In6N2P3As (P3m1)

In6N2P3As was built from Ga6N2P3As (P3m1; itself made from GaP by substitution) by replacing Ga by In.

Method
Structure relaxed by r2SCAN in our DFT code. Relaxed separately: PBEsol (our DFT code) and the machine-learned potential PET-MAD-S 1.6.

Computing times, on virtual CPUs of a shared AMD EPYC server
Method | k-points | One run
r2SCAN (our DFT code) | 7×7×1 | 47 s on 1 CPU
r2SCAN (VASP) | 7×7×1 | not given
PBEsol (our DFT code) | 7×7×1 | 24 s on 1 CPU
r2SCAN+rVV10 (VASP) | 7×7×1 | not given
HSE03 (VASP) | 4×4×1 | not given
PET-MAD-S 1.6 | n/a | under 1 s on 1 CPU
One run is the wall time to compute the 12-atom cell from scratch, at fixed geometry with those k-points, plus any analysis of its bands, orbitals and charges, which differs between methods.

The formation energy's elemental references include orthorhombic P. The hardness isn't simulated, but is estimated as 0.151 times the shear modulus, by Teter's empirical rule. In tests on known covalent crystals, that was typically within 20% of the measured hardness, and at times 50% off. It leaves out the hardening of real samples by alloying, dopants and other defects.

Properties
Formation energy (eV/atom): r2SCAN gives −0.111, PBEsol gives 0.024, PET-MAD-S 1.6 gives −0.129
Volume per atom (Å³): r2SCAN gives 22.54, PBEsol gives 22.26, PET-MAD-S 1.6 gives 22.41
Bulk modulus (GPa): PBEsol gives 74, PET-MAD-S 1.6 gives 77
Vickers hardness estimate (GPa): PBEsol gives 4.5, PET-MAD-S 1.6 gives 5.0

It has no band gap in r2SCAN. VdW-DF2 in the program VASP disagrees on the volume per atom, giving 25.11 Å³. The hybrid HSE06 in our DFT code has no result, as its electronic state failed the program's own checks.

Stability
At 0 K, r2SCAN finds no imaginary vibration at the zone centre.

Structure
The crystal is trigonal (P3m1). Its primitive cell in extended XYZ format, in Å:
12
Lattice="3.9846 0 0 -1.9923 3.4508 0 0 0 19.6699" pbc="T T T"
N 1.992 1.15 9.299
N 0 0 11.99
P 0 0 2.638
P 0 2.301 6.147
P 0 2.301 15.089
In 0 0 0.114
In 0 2.301 3.62
In 1.992 1.15 7.13
In 0 0 9.835
In 0 2.301 12.527
In 1.992 1.15 16.046
As 1.992 1.15 18.67